Relaxed structures: Ba2RuFeO6

In Ba2RuFeO6, one O atom in 24 was replaced by N, F or S. All runs used one cell of 40 atoms, in which the atoms and the lattice relaxed.

N substituting for O in Ba2RuFeO6 (Fm-3m), 1 in 24, spin-polarized, not the ground state, relaxed in PBEsol (doubtful):
{"group": "P4mm", "cell": {"a": 7.967, "c": 7.879}, "sites": [["Ba", "4d", 0.2441, 0.2441, 0.2481], ["Ba", "4d", 0.2541, 0.2541, 0.7505], ["Fe", "1a", 0, 0, 0.9965], ["Fe", "1b", 0.5, 0.5, 0.0087], ["Fe", "2c", 0, 0.5, 0.4987], ["N", "1b", 0.5, 0.5, 0.2406], ["O", "1a", 0, 0, 0.2509], ["O", "1a", 0, 0, 0.7499], ["O", "1b", 0.5, 0.5, 0.7732], ["O", "2c", 0, 0.5, 0.2505], ["O", "2c", 0, 0.5, 0.7504], ["O", "4e", 0, 0.2466, 0.5005], ["O", "4e", 0, 0.2525, 0.9997], ["O", "4f", 0.246, 0.5, 0.0038], ["O", "4f", 0.2571, 0.5, 0.4996], ["Ru", "1a", 0, 0, 0.5032], ["Ru", "1b", 0.5, 0.5, 0.4671], ["Ru", "2c", 0, 0.5, 0.0008]]}

N substituting for O in Ba2RuFeO6 (Fm-3m), 1 in 24, spin-polarized, not the ground state, relaxed in r2SCAN (doubtful):
{"group": "P4mm", "cell": {"a": 8.038, "c": 8.049}, "sites": [["Ba", "4d", 0.2438, 0.2438, 0.2491], ["Ba", "4d", 0.2509, 0.2509, 0.748], ["Fe", "1a", 0, 0, 0.9956], ["Fe", "1b", 0.5, 0.5, 0.9783], ["Fe", "2c", 0, 0.5, 0.4987], ["N", "1b", 0.5, 0.5, 0.2662], ["O", "1a", 0, 0, 0.2546], ["O", "1a", 0, 0, 0.7472], ["O", "1b", 0.5, 0.5, 0.7472], ["O", "2c", 0, 0.5, 0.2483], ["O", "2c", 0, 0.5, 0.7565], ["O", "4e", 0, 0.2461, 0.5008], ["O", "4e", 0, 0.2534, 0.0009], ["O", "4f", 0.2468, 0.5, 0.0048], ["O", "4f", 0.2532, 0.5, 0.5031], ["Ru", "1a", 0, 0, 0.502], ["Ru", "1b", 0.5, 0.5, 0.4732], ["Ru", "2c", 0, 0.5, 0.0009]]}

F substituting for O in Ba2RuFeO6 (Fm-3m), 1 in 24, spin-polarized, not the ground state, relaxed in r2SCAN (doubtful):
{"group": "P4mm", "cell": {"a": 8.011, "c": 8.097}, "sites": [["Ba", "4d", 0.2447, 0.2447, 0.7527], ["Ba", "4d", 0.2467, 0.2467, 0.2483], ["F", "1b", 0.5, 0.5, 0.2525], ["Fe", "1a", 0, 0, 0.0013], ["Fe", "1b", 0.5, 0.5, 0.9847], ["Fe", "2c", 0, 0.5, 0.5021], ["O", "1a", 0, 0, 0.2543], ["O", "1a", 0, 0, 0.746], ["O", "1b", 0.5, 0.5, 0.7457], ["O", "2c", 0, 0.5, 0.2451], ["O", "2c", 0, 0.5, 0.7537], ["O", "4e", 0, 0.2477, 0.5002], ["O", "4e", 0, 0.2526, 0.0002], ["O", "4f", 0.2492, 0.5, 0.0008], ["O", "4f", 0.2583, 0.5, 0.4967], ["Ru", "1a", 0, 0, 0.4998], ["Ru", "1b", 0.5, 0.5, 0.517], ["Ru", "2c", 0, 0.5, 0.0008]]}

S substituting for O in Ba2RuFeO6 (Fm-3m), 1 in 24, spin-polarized, not the ground state, relaxed in PBEsol (doubtful):
{"group": "P4mm", "cell": {"a": 7.931, "c": 8.222}, "sites": [["Ba", "4d", 0.2381, 0.2381, 0.2524], ["Ba", "4d", 0.2459, 0.2459, 0.7518], ["Fe", "1a", 0, 0, 0.9929], ["Fe", "1b", 0.5, 0.5, 0.9749], ["Fe", "2c", 0, 0.5, 0.5173], ["O", "1a", 0, 0, 0.2626], ["O", "1a", 0, 0, 0.7458], ["O", "1b", 0.5, 0.5, 0.7497], ["O", "2c", 0, 0.5, 0.235], ["O", "2c", 0, 0.5, 0.7548], ["O", "4e", 0, 0.2485, 0.0013], ["O", "4e", 0, 0.2486, 0.5022], ["O", "4f", 0.244, 0.5, 0.9849], ["O", "4f", 0.251, 0.5, 0.5072], ["Ru", "1a", 0, 0, 0.5038], ["Ru", "1b", 0.5, 0.5, 0.5135], ["Ru", "2c", 0, 0.5, 0.0011], ["S", "1b", 0.5, 0.5, 0.2409]]}

S substituting for O in Ba2RuFeO6 (Fm-3m), 1 in 24, spin-polarized, not the ground state, relaxed in r2SCAN (doubtful):
{"group": "P4mm", "cell": {"a": 8.013, "c": 8.394}, "sites": [["Ba", "4d", 0.2391, 0.2391, 0.2495], ["Ba", "4d", 0.2489, 0.2489, 0.7514], ["Fe", "1a", 0, 0, 0.9774], ["Fe", "1b", 0.5, 0.5, 0.9754], ["Fe", "2c", 0, 0.5, 0.5229], ["O", "1a", 0, 0, 0.2726], ["O", "1a", 0, 0, 0.7446], ["O", "1b", 0.5, 0.5, 0.7506], ["O", "2c", 0, 0.5, 0.2283], ["O", "2c", 0, 0.5, 0.7536], ["O", "4e", 0, 0.2477, 0.5023], ["O", "4e", 0, 0.2499, 0.9977], ["O", "4f", 0.2447, 0.5, 0.9889], ["O", "4f", 0.2518, 0.5, 0.5121], ["Ru", "1a", 0, 0, 0.5015], ["Ru", "1b", 0.5, 0.5, 0.5138], ["Ru", "2c", 0, 0.5, 0.9998], ["S", "1b", 0.5, 0.5, 0.2472]]}
